Crystal record: Ag4AlGa3Se4Te4 (C2)

This crystal was modelled from AgAlSeTe (I212121; itself made from AgAlSe2 by substitution) by replacing 75% of the Al by Ga in an ordered pattern.

The geometry is from PBEsol (VASP, 450 eV cutoff) under symmetry constraints. Single-point runs followed with r2SCAN (VASP). Values from the machine-learned potential PET-OMat-S+D3(BJ) follow a separate relaxation.

Computing times, on virtual CPUs of a shared server
Method | k-points | One run
PBEsol (VASP) | 4×4×3 | 3.9 min on 4 CPUs
r2SCAN (VASP) | 4×4×3 | 4.8 min on 8 CPUs
PET-OMat-S+D3(BJ) | n/a | under 1 s on 1 CPU
One run is the wall time to compute the 16-atom cell from scratch, at fixed geometry with those k-points, plus any analysis of its bands, orbitals and charges, which differs between methods.

Spin-orbit coupling is left out of the properties listed below, though the crystal holds Te.

Property | Method and value
Band gap (eV) | PBEsol gives 0.40, r2SCAN gives 0.91
Formation energy (eV/atom) | PBEsol gives −0.333, PET-OMat-S+D3(BJ) gives −0.318
Volume per atom (Å³) | PBEsol gives 26.96, PET-OMat-S+D3(BJ) gives 27.30
Bulk modulus (GPa) | PET-OMat-S+D3(BJ) gives 50

In PBEsol the gap is direct in this ordered cell; the valence edge is mainly Se p, Ag d and Te p.

At 0 K, PET-OMat-S+D3(BJ) finds no imaginary vibration at the zone centre.

{"space_group": "C2 (No. 5)", "abc_angstrom": [8.636, 11.559, 8.644], "angles": [90, 91.48, 90], "sites": [["Ga", "4c", 0.2497, 0.0058, 0.7484], ["Ga", "2b", 0, 0.2433, 0.5], ["Al", "2a", 0, 0.7406, 0], ["Se", "4c", 0.2352, 0.1251, 0.5143], ["Se", "4c", 0.2344, 0.6258, 0.0171], ["Ag", "2b", 0, 0.7368, 0.5], ["Ag", "2a", 0, 0.2375, 0], ["Ag", "4c", 0.2495, 0.0145, 0.2487], ["Te", "4c", 0.0037, 0.3753, 0.2548], ["Te", "4c", 0.4954, 0.3744, 0.2441]]}